Relaxed structures: Pd2CuSn

The crystal structure of Pd2CuSn was changed from Pmma to Pmmn or Pmmm. The composition was held, and the atoms and the lattice relaxed within each structure's symmetry.

Pd2CuSn (Pmma), relaxed in PBEsol (Quantum ESPRESSO):
{"group": "Pmma", "cell": {"a": 7.798, "b": 3.924, "c": 7.901}, "sites": [["Cu", "2e", 0.25, 0, 0.5045], ["Cu", "2f", 0.25, 0.5, 0.2527], ["Pd", "2e", 0.25, 0, 0.9978], ["Pd", "2f", 0.25, 0.5, 0.7402], ["Pd", "4i", 0.0121, 0, 0.2614], ["Sn", "2b", 0, 0.5, 0], ["Sn", "2d", 0, 0.5, 0.5]]}

Pd2CuSn (Pmmm), relaxed in r2SCAN (VASP):
{"group": "Pmmm", "cell": {"a": 3.953, "b": 7.863, "c": 7.96}, "sites": [["Cu", "1c", 0, 0, 0.5], ["Cu", "1e", 0, 0.5, 0], ["Cu", "2p", 0.5, 0.2547, 0.5], ["Pd", "1a", 0, 0, 0], ["Pd", "1g", 0, 0.5, 0.5], ["Pd", "2o", 0.5, 0.2533, 0], ["Pd", "2s", 0.5, 0, 0.2736], ["Pd", "2t", 0.5, 0.5, 0.2527], ["Sn", "4u", 0, 0.2502, 0.2483]]}

Pd2CuSn (Pmmm), relaxed in PBEsol (Quantum ESPRESSO):
{"group": "Pmmm", "cell": {"a": 3.927, "b": 7.827, "c": 7.873}, "sites": [["Cu", "1c", 0, 0, 0.5], ["Cu", "1e", 0, 0.5, 0], ["Cu", "2p", 0.5, 0.2554, 0.5], ["Pd", "1a", 0, 0, 0], ["Pd", "1g", 0, 0.5, 0.5], ["Pd", "2o", 0.5, 0.2524, 0], ["Pd", "2s", 0.5, 0, 0.2727], ["Pd", "2t", 0.5, 0.5, 0.2519], ["Sn", "4u", 0, 0.2501, 0.2486]]}
